Tetragonal RuCu4Ag4 from first principles

RuCu4Ag4 was derived from RhCu8 (I4/mmm) by replacing 50% of the Cu by Ag in an ordered pattern, then replacing Rh by Ru.

How was it computed?
The geometry is from r2SCAN (our DFT code, 500 eV cutoff) under symmetry constraints. Values from the hybrid HSE06 (our DFT code) and PBEsol (our DFT code) follow a separate relaxation.

Computing times, on virtual CPUs of a shared AMD EPYC server
Method | k-points | One run
r2SCAN (our DFT code) | 8×8×8 | 2.4 min on 1 CPU
r2SCAN (VASP) | 8×8×8 | not given
PBEsol (our DFT code) | 8×8×8 | 90 s on 1 CPU
r2SCAN+rVV10 (our DFT code) | 8×8×8 | 46 s on 2 CPUs
HISS (our DFT code) | 8×8×8 | 75 s on 16 CPUs
HSE06 (our DFT code) | 8×8×8 | 91 s on 16 CPUs
PBEsol+DMFT (w2dynamics) | 10×10×10 | not given
One run is the wall time to compute the 9-atom cell from scratch, at fixed geometry with those k-points, plus any analysis of its bands, orbitals and charges, which differs between methods. DMFT's k-points and times are for primitive cells, which can have fewer atoms, and one run covers its bands and all the iterations of its loop.

r2SCAN tends to overstate a metal's moments. HSE06 tends to make a metal's bands too wide and its moments too large, so a GGA is often nearer to measurement. The density of states is a broadened average over interpolated bands, and can be 20% or more from the value at the Fermi level itself. The spins were started parallel, and another order may lie lower.

Where are the atoms?
The crystal is tetragonal (I4/mmm). Its primitive cell in extended XYZ format, in Å:
9
Lattice="-4.0217 4.0217 2.0119 4.0217 -4.0217 2.0119 4.0217 4.0217 -2.0119" pbc="T T T"
Ag 2.656 2.656 0
Ag 1.366 1.366 2.012
Ag 1.366 -1.366 2.012
Ag -1.366 1.366 2.012
Cu 2.763 0 0
Cu 5.281 0 0
Cu 0 2.763 0
Cu 0 5.281 0
Ru 0 0 0

What is known of its stability?
At 0 K, PBEsol finds no imaginary vibration at the zone centre. In r2SCAN it is unstable against its elements.

What does the calculation predict?
Property | r2SCAN | HSE06 | PBEsol
Formation energy (eV/atom) | 0.298 | 0.259 | 0.297
Spin moment per atom (μB) | 0.17 | 0.19 | 0.08
Volume per atom (Å³) | 14.46 | 15.01 | 14.03
Bulk modulus (GPa) | n/a | n/a | 151
Density of states at E_F (states/eV per atom) | 0.43 | 0.31 | 0.68
Shear modulus (GPa) | n/a | n/a | 44

It has no band gap in r2SCAN. It has none in HISS or HSE06 either. Dynamical mean-field theory (PBEsol+DMFT in w2dynamics; U = 4.7 eV and J = 0.62 eV on Ru d) describes the paramagnet at 600 K. Such results depend on U and J. The paramagnet is a Fermi liquid. It has a mass enhancement of 1.7 and unscreened d moments of up to 0.8 μB.